Relaxed structures: CsNpCuS3

In CsNpCuS3, a fraction x of the Cs atoms was replaced by Rb. Every composition used one cell of 12 atoms with 2 of these sites, and the atoms and the lattice relaxed.

RbNpCuS3 (Cmcm), spin-polarized, relaxed in PBEsol:
{"group": "Cmcm", "cell": {"a": 3.915, "b": 14.397, "c": 10.06}, "sites": [["Cu", "4c", 0, 0.467, 0.25], ["Np", "4a", 0, 0, 0], ["Rb", "4c", 0, 0.2584, 0.75], ["S", "4c", 0, 0.0572, 0.25], ["S", "8f", 0, 0.3818, 0.0597]]}
